YAgS2 (P212121)

YAgS2 was derived from YAgSe2 (P212121) by replacing Se by S.

How was it computed?
The geometry is from r2SCAN (our DFT code, 500 eV cutoff) under symmetry constraints. Values from the hybrid HSE06 (our DFT code) and PBEsol (our DFT code) follow a separate relaxation.

Computing times, on virtual CPUs of a shared AMD EPYC server
Method | k-points | One run
r2SCAN (our DFT code) | 6×4×2 | 95 s on 1 CPU
PBEsol (our DFT code) | 6×4×2 | 75 s on 1 CPU
r2SCAN+D3(BJ)-ATM+SOC (our DFT code) | 6×4×2 | 1.9 min on 6 CPUs
HSE06 (our DFT code) | 5×3×2 | 2.4 min on 2 CPUs
DD-r2SCANH (VASP) | 4×2×1 | not given
One run is the wall time to compute the 16-atom cell from scratch, at fixed geometry with those k-points, plus any analysis of its bands, orbitals and charges, which differs between methods. One run of DD-r2SCANH (VASP) leaves out the run for its permittivity. Semilocal runs correct the energies, forces and stresses of HSE06 (our DFT code) for a coarse k-mesh, and a single run's time leaves them out.

The formation energy's elemental references include the S8 molecule. The HSE06 k-mesh is coarse, which can put its gap about 0.05 eV off.

Where are the atoms?
data_YAgS2
_symmetry_space_group_name_H-M 'P212121'
_symmetry_Int_Tables_number 19
_cell_length_a 4.082
_cell_length_b 6.596
_cell_length_c 13.21
_cell_angle_alpha 90
_cell_angle_beta 90
_cell_angle_gamma 90
loop_
_atom_site_label
_atom_site_fract_x
_atom_site_fract_y
_atom_site_fract_z
S1 0.2527 0.4057 0.2273
S2 0.2501 0.0173 0.0261
Y1 0.7513 0.2055 0.13
Ag1 0.0086 0.7011 0.1182

Y has 6 S at 2.73 to 2.76 Å; Ag has 4 S at 2.61 to 2.67 Å.

What does the calculation predict?
Property | r2SCAN | HSE06 | PBEsol
Band gap (eV) | 1.93 | 2.56 | 1.32
Formation energy (eV/atom) | −1.590 | −1.548 | −1.378
Volume per atom (Å³) | 22.23 | 22.30 | 21.21
Mean static permittivity | n/a | n/a | 17.0
Bulk modulus (GPa) | n/a | n/a | 71
Harmonic-mean electron mass (m_e) | 1.080 | n/a | 0.665

In r2SCAN the gap is direct; the valence edge is mainly S p and Ag d; the conduction edge is mainly Y d. VdW-DF2 in the program VASP has no result, as its relaxation didn't settle in 14 steps.

What is known of its stability?
At 0 K, r2SCAN finds no imaginary vibration at the zone centre.